Monoclinic FeNbSe4 from first principles

The starting structure is that of MoSe2 (R3m), with Mo replaced by equal parts of Fe and Nb in one ordered arrangement.

PBE+D3(BJ): plane-wave DFT, gave the structure
r2SCAN+rVV10: meta-GGA DFT, at the PBE+D3(BJ) geometry

Computing times, on virtual CPUs of a shared Intel Xeon (Granite Rapids) server
Method | k-points | One run
PBE+D3(BJ) | 11×11×7 | 1.7 min on 6 CPUs
r2SCAN+rVV10 | 11×11×7 | 4.3 min on 2 CPUs
One run is the wall time to compute the 6-atom cell from scratch, at fixed geometry with those k-points, plus any analysis of its bands, orbitals and charges, which differs between methods.

The density of states is a broadened average over interpolated bands, and can be 20% or more from the value at the Fermi level itself. The properties listed below are for a state with no moment on Fe.

Method | Formation energy (eV/atom) | Volume per atom (Å³) | Density of states at E_F (states/eV per atom)
PBE+D3(BJ) | −0.574 | 19.62 | 0.32
r2SCAN+rVV10 | n/a | n/a | 0.24

It has no band gap in PBE+D3(BJ), and the states at the Fermi level are mainly Fe d and Se p.

Monoclinic, Cm (No. 8), with a = 12.651 Å, b = 3.376 Å, c = 5.571 Å, β = 98.4°
Fe 2a (0.5001, 0, 0.839)
Se 2a (0.6358, 0, 0.197), 2a (0.3662, 0, 0.106), 2a (0.1200, 0, 0.726), 2a (0.8785, 0, 0.646)
Nb 2a (0.0005, 0, 0.319)